Relaxed structures from a DFT study of interstitial N in InP (F-43m)

They can include metastable forms and reference structures, such as a clean host or a free molecule. Learned potentials proposed many of the starting structures, and made any amorphous part.

A periodic cell (In64NP64, charge -1), relaxed in r2SCAN+rVV10:
129
Lattice="-11.7714 0 11.7714 0 11.7714 11.7714 -11.7714 11.7714 0" pbc="T T T"
In -2.935 2.924 0.021
N -6.841 6.107 1.416
In -6.213 8.083 2.573
In -2.958 0.022 2.947
In -8.786 11.666 2.928
In -5.922 3.018 2.952
P -4.401 4.473 4.396
P -10.319 10.288 4.427
P -13.245 13.258 4.416
P -7.517 7.256 4.559
In -5.886 0.061 5.864
In -2.936 3.001 5.862
In -5.911 5.852 5.929
In -14.716 8.85 5.887
In -11.768 11.792 5.888
In -11.889 5.904 6.012
In -8.852 8.875 5.956
P -16.171 13.286 7.338
P -7.374 4.365 7.402
P -10.313 7.356 7.395
P -4.434 7.354 7.362
P -13.234 10.316 7.36
P -7.361 10.336 7.398
P -10.295 13.26 7.364
P -13.233 16.217 7.352
In -17.638 8.92 8.73
In -2.968 5.881 8.829
In -5.903 8.822 8.836
In -0.041 8.804 8.808
In -11.751 8.86 8.843
In -2.964 11.745 8.822
In -14.691 11.83 8.81
In -5.907 14.676 8.8
In -11.749 14.764 8.826
In -14.744 5.893 8.872
In -8.84 5.867 8.851
In -8.812 11.831 8.871
In -17.673 14.668 8.868
P -10.302 4.38 10.315
P -7.37 7.35 10.316
P -13.211 7.371 10.29
P -16.149 10.333 10.257
P -10.289 10.34 10.322
P -4.445 10.304 10.319
P -19.131 13.172 10.336
P -13.215 13.283 10.298
P -16.199 16.164 10.313
P -10.287 16.246 10.29
P -13.275 19.118 10.31
P -7.382 13.323 10.365
In -17.35 6.2 11.527
In -14.514 9.03 11.716
In -11.759 5.886 11.77
In -8.825 8.848 11.781
In -2.968 8.828 11.778
In -17.663 11.675 11.807
In -5.897 11.812 11.78
In -11.677 11.901 11.793
In -20.599 14.671 11.782
In -14.738 14.684 11.79
In -17.668 17.644 11.781
In -11.798 17.656 11.789
In -8.821 20.476 11.764
In -11.771 23.493 11.771
In -8.737 14.952 11.856
P -15.858 7.482 13.128
P -13.196 4.376 13.236
P -10.294 7.362 13.243
P -19.115 10.137 13.245
P -22.043 13.166 13.246
P -19.135 16.161 13.247
P -7.362 10.326 13.254
P -13.138 10.445 13.273
P -16.2 13.185 13.252
P -4.44 13.276 13.274
P -10.223 13.373 13.264
P -13.269 16.163 13.255
P -16.201 19.12 13.256
P -10.335 19.081 13.301
P -13.272 22.066 13.26
P -7.496 16.438 13.577
In -14.648 5.892 14.677
In -11.766 8.849 14.705
In -5.893 8.844 14.716
In -8.835 11.811 14.72
In -11.87 14.638 14.742
In -23.501 14.67 14.7
In -17.67 14.668 14.709
In -14.734 17.64 14.729
In -20.598 17.651 14.71
In -11.795 20.593 14.718
In -14.843 11.635 14.78
In -9.168 17.576 15.028
P -16.401 10.05 16.01
P -13.232 7.381 16.181
P -10.302 10.326 16.18
P -19.122 13.177 16.175
P -13.338 13.156 16.198
P -7.374 13.286 16.193
P -22.063 16.169 16.177
P -16.203 16.155 16.184
P -19.13 19.131 16.182
P -13.267 19.123 16.201
P -16.197 22.09 16.192
P -10.553 16.042 16.406
In -11.764 5.903 17.63
In -14.812 8.853 17.576
In -8.826 8.853 17.639
In -17.61 11.644 17.573
In -20.583 14.68 17.625
In -17.653 17.655 17.647
In -11.814 11.744 17.671
In -14.75 14.676 17.674
In -8.867 14.665 17.728
P -13.299 10.254 19.106
P -16.225 13.179 19.107
P -19.126 16.165 19.097
P -22.072 19.145 19.1
P -16.177 19.131 19.117
P -19.142 22.138 19.081
P -10.34 13.181 19.179
P -13.317 16.148 19.199
In -20.584 17.672 20.544
In -11.796 14.683 20.632
In -20.633 23.489 20.646
P -19.094 19.201 21.91
P -13.262 13.197 22.09
P -16.193 16.125 22.063
P -22.095 21.983 22.09

A periodic cell (In64NP64, charge -1), relaxed in r2SCAN+rVV10:
129
Lattice="-11.7714 0 11.7714 0 11.7714 11.7714 -11.7714 11.7714 0" pbc="T T T"
In -5.887 8.789 2.936
In -14.663 11.773 2.897
In -3.051 5.758 3.002
P -4.611 4.175 4.236
P -7.34 7.3 4.403
P -10.287 10.287 4.408
P -13.237 13.254 4.408
In -3.029 2.971 5.802
In -5.821 5.769 5.797
In -8.833 3.004 5.946
In -11.765 5.91 5.885
In -0.034 5.872 5.896
In -8.805 8.8 5.856
In -2.959 8.803 5.889
In -14.716 8.884 5.851
In -11.766 11.783 5.863
P -4.434 7.305 7.324
P -13.241 10.324 7.348
P -7.347 10.287 7.325
P -10.301 13.253 7.332
P -13.291 16.149 7.33
P -7.345 4.461 7.392
P -10.292 7.378 7.361
P -16.199 13.242 7.355
In -5.897 2.939 8.832
In -11.737 2.976 8.827
In -14.687 5.941 8.804
In -2.953 5.87 8.818
In -5.892 8.796 8.79
In -11.755 8.874 8.821
In -20.604 11.761 8.841
In -14.734 11.772 8.826
In -8.81 11.784 8.779
In -11.808 14.696 8.802
In -8.805 5.951 8.864
In -2.95 11.782 8.854
In -8.851 17.611 8.874
In -11.785 20.579 8.861
P -7.321 13.292 10.174
P -10.279 4.456 10.311
P -13.212 7.392 10.296
P -4.398 10.242 10.27
P -16.191 10.282 10.309
P -10.291 10.356 10.283
P -19.134 13.238 10.311
P -13.267 13.239 10.307
P -10.322 16.112 10.313
P -16.209 16.197 10.311
P -13.254 19.093 10.317
P -7.37 7.444 10.354
In -5.551 12.064 11.537
In -14.494 3.156 11.698
In -8.824 2.961 11.774
In -5.894 5.927 11.777
In -11.666 6.012 11.787
In -14.725 8.804 11.784
In -8.733 9.064 11.842
In -23.528 11.777 11.765
In -17.662 11.759 11.778
In -11.786 11.779 11.783
In -8.817 14.625 11.757
In -14.733 14.722 11.773
In -11.768 17.619 11.773
In -5.877 17.566 11.808
In -14.705 20.588 11.791
In -8.821 20.564 11.779
P -4.062 13.385 13.113
P -19.128 10.28 13.248
P -13.259 10.287 13.249
P -22.06 13.248 13.242
P -16.195 13.24 13.25
P -7.325 16.028 13.249
P -19.132 16.21 13.249
P -10.262 19.06 13.247
P -13.192 22.037 13.234
P -13.122 4.561 13.269
P -16.187 7.308 13.25
P -10.21 7.487 13.259
N -6.697 11.903 13.265
P -10.321 13.211 13.29
P -13.268 16.189 13.257
P -16.213 19.165 13.272
P -7.498 10.517 13.588
In -6.176 13.976 14.346
In -11.77 2.952 14.706
In -8.839 5.911 14.723
In -11.849 8.769 14.732
In -5.954 8.859 14.74
In -20.593 11.768 14.712
In -14.723 11.765 14.722
In -17.662 14.73 14.714
In -11.785 14.718 14.713
In -8.775 17.558 14.7
In -14.728 17.684 14.717
In -11.726 20.561 14.7
In -9.15 11.713 15.012
P -13.321 7.282 16.187
P -16.192 10.28 16.18
P -19.126 13.249 16.184
P -13.256 13.245 16.195
P -22.078 16.202 16.184
P -16.192 16.203 16.19
P -10.311 16.182 16.196
P -19.153 19.133 16.223
P -13.24 19.146 16.184
P -16.188 22.115 16.151
P -7.499 13.154 16.32
P -10.53 10.172 16.394
In -17.644 11.774 17.646
In -20.599 14.735 17.645
In -14.709 14.738 17.654
In -17.653 17.689 17.658
In -20.63 20.558 17.73
In -17.672 23.51 17.691
In -11.872 11.802 17.769
P -16.169 13.248 19.115
P -19.137 16.226 19.104
P -13.228 16.204 19.125
P -16.169 19.166 19.108
P -13.295 10.271 19.184
P -10.296 13.251 19.152
P -22.103 19.076 19.182
P -19.135 22.029 19.17
In -17.636 14.776 20.527
In -17.665 20.555 20.636
P -13.196 13.264 22.048
P -16.144 16.218 22.025
P -19.12 19.063 22.108
P -22.064 22.048 22.083

A periodic cell (In27NP27, charge -1), relaxed in r2SCAN+rVV10:
55
Lattice="-8.8286 0 8.8286 0 8.8286 8.8286 -8.8286 8.8286 0" pbc="T T T"
In -5.891 5.858 0.072
In -2.731 0.194 2.911
In -5.878 2.964 2.948
In -5.88 8.78 2.974
P -4.379 4.41 4.422
P -7.407 7.322 4.419
P -10.107 10.404 4.435
In -5.854 0.136 5.845
In -5.879 5.89 5.87
In -8.965 8.678 5.938
In -11.684 11.804 5.877
In -5.97 11.384 6.253
P -10.557 7.175 7.238
P -7.402 4.435 7.306
P -13.173 10.344 7.339
P -10.097 13.245 7.269
P -4.392 7.348 7.353
P -7.549 10.026 7.597
In -5.854 3.01 8.735
In -2.728 5.933 8.652
In -8.922 5.917 8.755
In -11.757 8.787 8.816
In -17.524 8.884 8.809
In -11.686 2.942 8.889
In -5.862 8.723 8.941
In -8.936 11.706 8.955
P -13.104 13.34 10.026
P -10.217 16.251 10.246
P -13.212 7.312 10.349
P -7.437 7.296 10.344
P -16.049 10.338 10.289
P -4.396 10.306 10.31
P -7.416 13.229 10.34
P -10.186 4.371 10.37
P -10.502 10.337 10.415
In -5.505 6.177 11.493
In -11.689 5.867 11.798
In -8.896 8.874 11.757
In -8.919 14.7 11.791
In -17.363 11.881 11.854
In -12.192 11.914 11.902
N -14.234 13.502 12.969
P -7.409 10.354 13.223
P -10.462 13.247 13.217
P -13.128 16.492 13.156
P -10.187 7.289 13.298
P -13.295 10.176 13.384
P -15.732 13.046 13.483
In -12.343 14.472 14.46
In -11.685 8.775 14.727
In -8.919 11.833 14.663
In -17.357 14.679 14.65
P -10.259 10.294 16.198
P -16.041 16.234 16.185
P -13.341 13.074 16.332

A periodic cell (In64NP64, charge -1), relaxed in r2SCAN+rVV10:
129
Lattice="-11.7714 0 11.7714 0 11.7714 11.7714 -11.7714 11.7714 0" pbc="T T T"
In -2.939 2.944 0.003
In -5.861 5.876 0.041
In -5.874 2.956 2.947
In -14.678 11.786 2.929
In -2.914 5.89 2.975
In -5.889 8.814 2.951
In -8.838 11.752 2.953
P -4.395 4.407 4.431
P -7.36 7.341 4.43
P -10.32 10.282 4.429
P -13.219 13.256 4.416
In -5.738 0.155 5.844
In -8.835 2.944 5.889
In -5.875 5.877 5.898
In -8.835 8.819 5.895
In -2.912 8.81 5.899
In -11.795 11.755 5.903
In -5.882 11.753 5.893
In -8.837 14.702 5.904
In -14.634 14.77 5.904
P -7.357 4.406 7.366
P -10.312 7.346 7.365
P -4.399 7.341 7.373
P -13.285 10.283 7.364
P -7.36 10.284 7.371
P -10.319 13.22 7.37
P -16.087 13.315 7.383
P -13.182 16.212 7.389
In -8.834 0.041 8.81
In -8.836 5.876 8.837
In -11.8 8.818 8.828
In -5.879 8.814 8.835
In -8.839 11.76 8.839
In -2.934 11.755 8.832
In -17.654 14.703 8.835
In -5.891 14.695 8.827
In -11.73 20.541 8.835
In -14.818 11.672 8.873
In -11.834 14.633 8.86
In -14.704 17.635 8.852
In -8.888 17.368 9.093
P -16.38 10.144 10.177
P -10.318 4.408 10.303
P -7.357 7.344 10.308
P -13.288 7.356 10.293
P -10.318 10.285 10.301
P -4.405 10.284 10.308
P -19.128 13.242 10.31
P -13.311 13.156 10.316
P -7.359 13.225 10.313
P -16.183 16.165 10.313
P -13.226 19.098 10.321
P -10.409 15.96 10.495
In -14.809 8.851 11.712
In -17.661 11.697 11.727
In -11.803 5.889 11.757
In -8.835 8.825 11.771
In -11.791 11.743 11.793
In -23.512 11.767 11.754
In -5.875 11.767 11.768
In -20.603 14.707 11.77
In -14.737 14.671 11.792
In -17.651 17.644 11.777
In -11.812 17.612 11.829
In -14.676 20.589 11.755
In -8.862 20.578 11.794
In -8.815 14.604 11.884
P -10.318 7.349 13.224
P -13.292 10.261 13.225
P -7.356 10.305 13.231
P -16.225 13.188 13.235
P -4.411 13.243 13.246
P -19.129 16.171 13.236
P -16.13 19.107 13.203
P -13.22 22.074 13.229
P -13.24 4.408 13.253
P -16.166 7.347 13.273
P -19.144 10.275 13.256
P -22.064 13.237 13.251
P -10.327 13.17 13.311
P -13.29 16.145 13.291
P -7.361 16.175 13.264
P -10.338 19.11 13.271
In -5.807 8.837 14.617
In -8.821 5.897 14.689
In -11.811 8.798 14.699
In -8.823 11.742 14.745
In -14.729 11.752 14.716
In -23.514 14.731 14.725
In -17.678 14.681 14.71
In -11.786 14.69 14.739
In -8.841 17.651 14.726
In -11.806 20.586 14.738
In -14.761 17.624 14.756
P -19.047 19.158 16.034
P -16.168 22.097 16.149
P -13.196 7.317 16.237
P -16.18 10.271 16.205
P -10.353 10.294 16.168
P -19.141 13.216 16.203
P -13.273 13.227 16.204
P -7.354 13.263 16.173
P -22.037 16.197 16.188
P -16.265 16.174 16.213
P -10.32 16.182 16.198
P -13.292 19.121 16.208
In -8.551 9.087 17.433
In -11.792 11.767 17.677
In -14.754 14.718 17.655
In -17.787 17.679 17.665
In -11.799 17.658 17.665
In -14.782 20.598 17.673
In -23.401 17.705 17.756
N -20.468 19.538 18.996
P -19.033 22.334 19.042
P -16.184 13.221 19.141
P -10.334 13.268 19.128
P -13.295 16.203 19.131
P -16.29 19.123 19.11
P -13.224 10.274 19.161
P -19.167 16.151 19.18
P -21.914 18.946 19.434
In -18.092 20.421 20.386
In -11.812 14.736 20.596
In -14.789 17.686 20.588
P -13.243 13.235 22.079
P -16.198 16.171 22.08
P -22.042 22.073 22.055
P -19.209 19.01 22.166

A periodic cell (In27NP27, atomic moments summing to 0.5 μB), relaxed in r2SCAN+rVV10:
55
Lattice="-8.8286 0 8.8286 0 8.8286 8.8286 -8.8286 8.8286 0" pbc="T T T"
In -2.921 2.942 0.021
In -2.931 5.838 2.961
P -4.49 4.432 4.411
P -7.346 7.345 4.362
N -9.223 10.632 4.604
P -10.769 10.09 4.685
In -0.03 5.843 5.861
In -11.745 5.944 5.881
In -5.938 5.904 5.891
In -2.959 8.824 5.877
In -8.604 8.901 5.89
In -3.2 2.976 6.018
P -10.233 7.42 7.317
P -10.336 13.189 7.32
P -7.4 4.419 7.362
P -4.425 7.34 7.35
P -13.385 10.255 7.445
P -7.265 10.344 7.441
In -8.879 5.881 8.849
In -2.944 5.857 8.798
In -11.765 8.829 8.796
In -0.016 8.807 8.793
In -8.857 11.767 8.823
In -5.881 14.705 8.823
In -5.955 2.962 8.857
In -5.867 8.799 8.854
P -13.193 7.308 10.282
P -7.371 7.346 10.301
P -16.161 10.224 10.269
P -10.324 10.295 10.296
P -4.432 10.31 10.29
P -13.26 13.245 10.287
P -7.378 13.239 10.287
P -10.311 16.163 10.268
P -10.252 4.33 10.381
In -14.662 8.795 11.74
In -3.019 8.751 11.692
In -5.866 5.917 11.766
In -8.85 8.823 11.76
In -17.408 11.779 11.766
In -11.798 11.775 11.763
In -5.923 11.761 11.763
In -8.852 14.707 11.756
P -10.313 7.341 13.242
P -13.255 10.295 13.24
P -7.39 10.292 13.239
P -10.323 13.248 13.232
P -16.093 13.299 13.271
P -13.278 16.186 13.253
In -5.951 8.805 14.714
In -14.672 11.804 14.742
In -8.855 11.779 14.705
P -10.312 10.289 16.177
P -13.178 13.27 16.202
P -16.221 16.13 16.179

A periodic cell (In64NP64, atomic moments summing to 0.5 μB), relaxed in r2SCAN+rVV10:
129
Lattice="-11.7714 0 11.7714 0 11.7714 11.7714 -11.7714 11.7714 0" pbc="T T T"
In -2.925 2.939 0.014
In -11.744 11.755 0.04
In -5.894 2.948 2.944
In -8.827 5.89 2.944
In -11.746 14.673 2.97
P -4.414 4.42 4.402
P -7.265 7.309 4.369
P -13.328 13.29 4.413
P -10.868 10.162 4.538
N -9.252 10.381 4.477
In -5.901 0.007 5.897
In -8.833 2.957 5.887
In -2.991 2.971 5.907
In -5.858 5.867 5.896
In -11.746 5.951 5.864
In -8.529 8.892 5.856
In -8.827 14.703 5.891
In -11.765 17.649 5.898
In -11.991 11.854 6.003
P -10.23 7.477 7.25
P -10.31 13.216 7.34
P -7.371 4.433 7.359
P -4.397 7.352 7.363
P -13.362 10.291 7.433
P -7.242 10.358 7.433
P -16.22 13.257 7.379
P -13.242 16.175 7.363
In -11.751 2.958 8.842
In -5.922 2.959 8.845
In -14.691 5.893 8.835
In -8.86 5.935 8.789
In -17.664 8.819 8.844
In -11.746 8.856 8.783
In -20.599 11.772 8.839
In -8.829 11.775 8.831
In -11.765 14.699 8.822
In -14.708 17.647 8.835
In -8.822 17.645 8.841
In -11.764 20.592 8.837
In -5.842 8.818 8.863
In -14.784 11.785 8.883
P -10.266 4.414 10.311
P -13.19 7.36 10.277
P -7.368 7.362 10.29
P -16.196 10.274 10.33
P -10.299 10.306 10.297
P -4.405 10.323 10.302
P -19.139 13.24 10.323
P -13.247 13.242 10.299
P -7.353 13.252 10.293
P -16.195 16.186 10.302
P -10.302 16.17 10.297
P -13.244 19.123 10.304
In -2.985 8.812 11.745
In -17.63 5.886 11.777
In -11.754 5.878 11.771
In -5.92 5.874 11.759
In -20.594 8.826 11.773
In -14.661 8.825 11.757
In -8.831 8.833 11.77
In -17.637 11.777 11.766
In -11.767 11.783 11.77
In -5.895 11.777 11.77
In -20.623 14.669 11.827
In -14.71 14.721 11.766
In -8.817 14.72 11.772
In -11.77 17.645 11.762
P -16.112 7.331 13.224
P -10.29 7.353 13.249
P -19.047 10.251 13.205
P -13.222 10.304 13.249
P -7.363 10.303 13.243
P -16.169 13.246 13.243
P -10.293 13.251 13.242
P -4.428 13.25 13.238
P -13.249 16.189 13.242
P -7.352 16.197 13.239
P -16.218 19.115 13.229
P -10.302 19.12 13.234
P -13.319 22.076 13.194
P -13.196 4.384 13.253
P -19.135 16.171 13.253
P -22.016 13.131 13.36
In -11.955 20.472 14.592
In -14.669 5.862 14.719
In -17.576 8.803 14.688
In -11.757 8.828 14.721
In -5.9 8.822 14.712
In -14.697 11.779 14.717
In -8.831 11.777 14.718
In -2.976 11.768 14.715
In -17.619 14.738 14.711
In -11.766 14.727 14.709
In -14.772 17.621 14.701
In -20.598 17.65 14.725
In -20.342 11.738 14.766
P -13.225 7.353 16.195
P -16.161 10.302 16.191
P -10.29 10.298 16.196
P -13.222 13.249 16.189
P -19.029 13.299 16.235
P -7.364 13.25 16.19
P -22.066 16.174 16.199
P -16.183 16.174 16.214
P -10.301 16.202 16.185
P -19.128 19.119 16.197
P -13.343 19.076 16.184
P -16.214 22.071 16.19
In -14.696 8.828 17.664
In -17.573 11.81 17.69
In -11.757 11.776 17.664
In -14.656 14.746 17.671
In -17.667 17.643 17.673
In -20.596 20.594 17.669
In -14.762 20.592 17.664
P -13.224 10.298 19.137
P -10.291 13.248 19.137
P -19.129 16.165 19.146
P -13.187 16.227 19.133
P -22.063 19.117 19.141
P -16.202 19.109 19.149
P -19.129 22.066 19.143
P -16.107 13.274 19.16
In -14.665 11.779 20.629
In -17.628 14.717 20.609
P -13.195 13.247 22.106
P -16.157 16.186 22.08
P -19.126 19.112 22.086
P -22.066 22.065 22.081

A periodic cell (In64NP64, atomic moments summing to 0.5 μB), relaxed in r2SCAN+rVV10:
129
Lattice="-11.7714 0 11.7714 0 11.7714 11.7714 -11.7714 11.7714 0" pbc="T T T"
In -2.961 5.874 2.954
In -11.784 14.701 2.951
P -7.309 7.309 4.318
P -10.357 10.344 4.327
P -4.437 4.4 4.416
P -13.262 13.229 4.412
In -8.88 8.778 5.624
In -8.826 2.941 5.885
In -2.958 2.933 5.88
In -5.901 5.883 5.885
In -0.009 5.879 5.882
In -14.71 8.829 5.885
In -2.954 8.824 5.883
In -5.941 11.719 5.906
In -11.78 11.769 5.882
In -8.835 14.708 5.882
N -10.264 7.325 6.31
P -7.477 10.184 7.3
P -10.309 13.235 7.349
P -13.255 16.176 7.346
P -7.376 4.423 7.368
P -4.428 7.349 7.351
P -13.242 10.296 7.364
P -16.195 13.24 7.361
P -10.434 7.223 7.924
In -8.821 0.004 8.822
In -5.896 2.942 8.824
In -11.75 2.993 8.802
In -14.652 5.909 8.801
In -2.954 5.876 8.818
In -17.647 8.835 8.821
In -5.933 8.806 8.8
In -8.851 11.733 8.8
In -14.722 11.773 8.826
In -11.783 14.707 8.818
In -8.738 5.762 9.044
In -11.889 8.94 9.026
P -4.449 10.296 10.25
P -7.356 13.213 10.248
P -16.183 10.299 10.305
P -19.13 13.243 10.307
P -13.247 13.237 10.299
P -16.194 16.181 10.298
P -10.305 16.179 10.277
P -13.25 19.122 10.277
P -10.309 4.339 10.417
P -13.303 7.356 10.406
P -7.31 7.359 10.383
P -10.293 10.351 10.382
In -2.972 8.828 11.719
In -8.826 14.687 11.719
In -11.776 17.652 11.748
In -11.78 5.879 11.82
In -14.757 8.841 11.835
In -8.829 8.828 11.807
In -17.652 11.775 11.768
In -11.789 11.799 11.815
In -5.895 11.763 11.751
In -20.589 14.661 11.842
In -14.723 14.707 11.762
In -17.63 17.637 11.816
P -16.206 7.33 13.246
P -19.131 10.301 13.226
P -10.279 13.244 13.235
P -4.417 13.238 13.213
P -13.247 16.18 13.222
P -7.328 16.155 13.161
P -16.18 19.142 13.237
P -10.302 19.126 13.213
P -13.274 22.095 13.162
P -13.264 4.397 13.261
P -10.3 7.355 13.272
P -13.259 10.315 13.276
P -7.346 10.306 13.257
P -22.101 13.215 13.253
P -16.187 13.244 13.251
P -19.115 16.166 13.276
In -8.793 17.627 14.623
In -11.803 20.631 14.625
In -17.644 8.835 14.682
In -11.78 8.833 14.729
In -20.599 11.779 14.691
In -14.731 11.785 14.748
In -8.824 11.774 14.722
In -2.946 11.769 14.685
In -11.781 14.684 14.672
In -5.887 14.709 14.685
In -20.595 17.648 14.729
In -14.736 17.646 14.679
In -17.649 20.6 14.722
In -17.645 14.699 14.751
P -10.239 16.116 16.071
P -13.297 19.18 16.085
P -13.255 7.35 16.186
P -16.206 10.293 16.193
P -10.298 10.304 16.191
P -19.139 13.224 16.194
P -7.347 13.25 16.181
P -13.24 13.257 16.194
P -22.08 16.176 16.186
P -16.168 16.187 16.196
P -19.122 19.128 16.191
P -16.173 22.077 16.18
In -11.714 17.694 17.345
In -5.88 11.772 17.645
In -11.771 11.778 17.657
In -14.667 14.759 17.686
In -17.647 17.658 17.658
In -20.598 20.6 17.657
P -13.25 10.3 19.117
P -16.191 13.236 19.09
P -10.296 13.249 19.127
P -19.127 16.18 19.117
P -13.121 16.301 19.054
P -22.076 19.124 19.117
P -16.172 19.131 19.126
P -19.121 22.075 19.12
In -11.777 8.827 20.583
In -14.727 11.778 20.579
In -17.646 14.705 20.577
In -20.6 17.653 20.583
P -13.245 13.271 22.017
P -16.149 16.186 22.015
P -19.126 19.128 22.047
P -22.071 22.07 22.048
In -11.78 11.792 23.486
In -14.714 14.714 23.52
In -17.63 17.649 23.484
In -20.598 20.601 23.521

A periodic cell (In27NP27, atomic moments summing to 0.6 μB), relaxed in r2SCAN+rVV10:
55
Lattice="-8.8286 0 8.8286 0 8.8286 8.8286 -8.8286 8.8286 0" pbc="T T T"
In -5.874 8.791 3.039
In -0.217 2.962 3.13
P -4.434 4.452 4.386
P -7.424 7.376 4.423
P -10.467 10.266 4.525
In -5.877 5.975 5.827
In -3.032 2.988 5.928
In -8.89 8.839 5.914
In -5.913 11.785 5.874
P -7.376 4.518 7.238
P -4.392 7.413 7.314
P -13.294 10.283 7.335
P -7.379 10.304 7.342
P -10.301 13.275 7.321
P -10.346 7.336 7.371
In -5.678 3.252 8.585
In -8.782 0.023 8.786
In -8.833 5.878 8.819
In -2.831 6.03 8.777
In -5.893 8.84 8.8
In -11.797 8.856 8.817
In -8.847 11.8 8.798
N -15.636 11.563 10.247
P -13.086 13.385 10.22
P -10.316 4.414 10.304
P -7.356 7.347 10.268
P -13.287 7.391 10.286
P -10.304 10.31 10.269
P -4.434 10.313 10.28
P -7.38 13.266 10.276
P -10.261 16.277 10.305
P -16.446 10.202 10.599
In -5.919 5.793 11.678
In -11.79 5.923 11.735
In -8.829 8.834 11.729
In -11.783 11.805 11.708
In -5.901 11.804 11.742
In -8.858 14.73 11.748
In -3.008 8.822 11.765
P -10.303 7.377 13.211
P -13.239 10.345 13.221
P -7.368 10.314 13.199
P -16.215 13.226 13.221
P -10.324 13.254 13.216
P -13.302 16.134 13.188
In -5.904 8.823 14.643
In -8.823 5.904 14.671
In -11.745 8.89 14.679
In -8.827 11.802 14.668
In -11.805 14.725 14.687
P -16.185 16.192 16.141
P -10.272 10.334 16.171
P -13.258 13.241 16.177
In -11.775 11.78 17.645
In -14.733 14.73 17.631

A periodic cell (In64NP64, atomic moments summing to 0.6 μB), relaxed in r2SCAN+rVV10:
129
Lattice="-11.7714 0 11.7714 0 11.7714 11.7714 -11.7714 11.7714 0" pbc="T T T"
In -0.004 0.008 0.011
In -2.936 0.017 2.942
In -5.881 2.955 2.95
In -8.843 5.883 2.96
In -2.938 5.899 2.966
In -11.785 8.83 2.955
In -5.923 8.826 3.001
In -8.913 11.796 3.031
P -4.431 4.456 4.407
P -13.239 13.266 4.413
P -7.387 7.342 4.459
P -10.345 10.294 4.462
In -2.924 3.027 5.836
In -5.872 0.009 5.866
In -8.832 2.939 5.892
In -5.904 5.881 5.919
In -8.854 8.831 5.915
In -2.945 8.831 5.895
In -11.783 11.793 5.9
In -5.897 11.778 5.895
P -13.244 10.286 7.339
P -16.19 13.337 7.258
P -10.28 13.264 7.345
P -13.213 16.226 7.341
P -7.365 4.391 7.385
P -10.324 7.351 7.379
P -4.414 7.355 7.367
P -7.361 10.299 7.365
In -14.497 12.058 8.612
In -11.769 2.938 8.836
In -14.716 5.886 8.83
In -8.836 5.881 8.835
In -11.777 8.845 8.847
In -5.885 8.83 8.836
In -20.591 11.765 8.841
In -8.824 11.788 8.826
In -2.944 11.777 8.835
In -11.648 14.84 8.802
In -14.706 17.657 8.832
In -11.769 20.606 8.835
In -17.643 14.692 8.851
P -13.079 13.376 10.249
P -10.312 4.419 10.312
P -7.353 7.346 10.3
P -13.268 7.378 10.312
P -10.285 10.303 10.297
P -4.414 10.304 10.306
N -15.606 11.507 10.28
P -19.128 13.225 10.329
P -7.355 13.253 10.305
P -16.174 16.174 10.299
P -10.236 16.263 10.321
P -13.24 19.13 10.305
P -16.429 10.152 10.617
In -11.763 11.795 11.734
In -14.723 14.631 11.717
In -8.834 2.949 11.775
In -14.716 2.957 11.778
In -11.779 5.901 11.775
In -8.817 8.828 11.767
In -2.942 8.83 11.774
In -5.884 11.78 11.774
In -8.826 14.725 11.777
In -17.65 17.644 11.769
In -11.794 17.645 11.787
In -5.904 17.654 11.779
In -8.869 20.587 11.79
In -14.69 8.753 11.92
In -17.839 11.775 11.983
P -10.299 7.369 13.24
P -13.228 10.338 13.244
P -7.355 10.304 13.24
P -10.301 13.248 13.238
P -4.414 13.254 13.246
P -13.272 16.144 13.22
P -19.126 16.185 13.248
P -16.181 19.119 13.238
P -13.245 22.075 13.249
P -13.253 4.436 13.25
P -16.236 7.326 13.311
P -16.2 13.232 13.258
P -22.081 13.256 13.256
P -7.364 16.189 13.26
P -10.328 19.113 13.263
P -19.275 10.256 13.384
In -11.771 2.97 14.715
In -8.823 5.899 14.709
In -5.88 8.827 14.7
In -11.754 8.86 14.71
In -14.727 11.775 14.728
In -8.823 11.788 14.705
In -17.649 14.718 14.721
In -11.781 14.715 14.706
In -14.71 17.635 14.698
P -13.232 7.39 16.177
P -16.194 10.301 16.202
P -10.283 10.319 16.187
P -13.242 13.24 16.193
P -19.132 13.255 16.194
P -7.355 13.251 16.183
P -22.065 16.207 16.187
P -16.181 16.182 16.187
P -10.312 16.173 16.195
P -19.121 19.138 16.181
P -13.25 19.111 16.18
P -16.182 22.075 16.168
In -11.751 5.934 17.65
In -17.654 17.655 17.642
In -14.722 20.596 17.628
In -8.802 8.857 17.656
In -11.769 11.772 17.663
In -20.586 14.741 17.657
In -14.716 14.712 17.662
In -11.779 17.651 17.662
P -13.244 10.303 19.136
P -16.191 13.247 19.137
P -10.295 13.234 19.14
P -19.123 16.211 19.138
P -13.244 16.178 19.139
P -16.171 19.114 19.104
P -22.047 19.161 19.13
P -19.097 22.086 19.136
In -17.659 14.728 20.603
In -20.562 17.715 20.608
In -17.629 20.574 20.579
P -13.247 13.249 22.081
P -16.19 16.197 22.079
P -19.119 19.16 22.096
P -22.077 22.077 22.082
